Computed properties of Be3Zn3S4Te2 (P3m1)

This crystal was derived from Mg3Zn3S4Te2 (P3m1; itself made from ZnS by substitution) by replacing Mg by Be.

Structure relaxed by r2SCAN in our DFT code. Also run on that structure: the hybrid HSE06 (our DFT code).

Computing times, on virtual CPUs of a shared AMD EPYC server
Method | k-points | One run
r2SCAN (our DFT code) | 7×7×1 | 41 s on 1 CPU
TPSS (VASP) | 7×7×1 | not given
TASK (GPAW) | 7×7×1 | not given
r2SCANh (our DFT code) | 4×4×1 | 66 s on 1 CPU
HSE06 (our DFT code) | 4×4×1 | 63 s on 1 CPU
One run is the wall time to compute the 12-atom cell from scratch, at fixed geometry with those k-points, plus any analysis of its bands, orbitals and charges, which differs between methods. Semilocal runs correct the energies, forces and stresses of HSE06 (our DFT code) for a coarse k-mesh, and a single run's time leaves them out.

Spin-orbit coupling is left out of the properties listed below, though the crystal holds Te. The formation energy's elemental references include the S8 molecule. For the thermal conductivity, force constants were fitted to randomly displaced supercells, with k-meshes of their own, for the phonons' Boltzmann equation with three-phonon, four-phonon and isotope scattering. The crystal is perfect, ordered and at its 0 K volume, and conduction and scattering by electrons are left out. With r2SCAN or PBEsol, half of about 90 measured crystals came within a fifth and nine in ten within a factor of 2, not counting the softest and most anharmonic, for which no value is given. A random alloy can conduct several times less than an ordered one, and tens of times less if its masses differ widely. A learned potential lacks long-range dipole forces, and is typically 10 to 25% from DFT. The HSE06 k-mesh is coarse, which can put its gap about 0.05 eV off.

data_Be3Zn3S4Te2
_symmetry_space_group_name_H-M 'P3m1'
_symmetry_Int_Tables_number 156
_cell_length_a 3.819
_cell_length_b 3.819
_cell_length_c 18.718
_cell_angle_alpha 90
_cell_angle_beta 90
_cell_angle_gamma 120
loop_
_atom_site_label
_atom_site_fract_x
_atom_site_fract_y
_atom_site_fract_z
Be1 0.6667 0.3333 0.6711
Be2 0 0 0.491
Be3 0 0 0.014
S1 0.6667 0.3333 0.4592
S2 0.6667 0.3333 0.7823
S3 0.3333 0.6667 0.2924
S4 0 0 0.1261
Zn1 0.3333 0.6667 0.8244
Zn2 0.6667 0.3333 0.3344
Zn3 0.3333 0.6667 0.1682
Te1 0.3333 0.6667 0.9647
Te2 0 0 0.6221

At 0 K, r2SCAN finds no imaginary vibration at the zone centre.

Method | Band gap (eV) | Formation energy (eV/atom) | Volume per atom (Å³) | Mean lattice thermal conductivity at 300 K (W/(m K))
r2SCAN | 1.87 | −0.817 | 19.70 | 13.37
HSE06 | 2.35 | n/a | n/a | n/a

In r2SCAN the gap is direct; the valence edge is mainly Te p; the conduction edge is mainly Zn s and S s. PBEsol in our DFT code disagrees on the mean lattice thermal conductivity at 300 K, giving 18.13 W/(m K). WC in the program ABINIT disagrees on the band gap, giving 1.27 eV.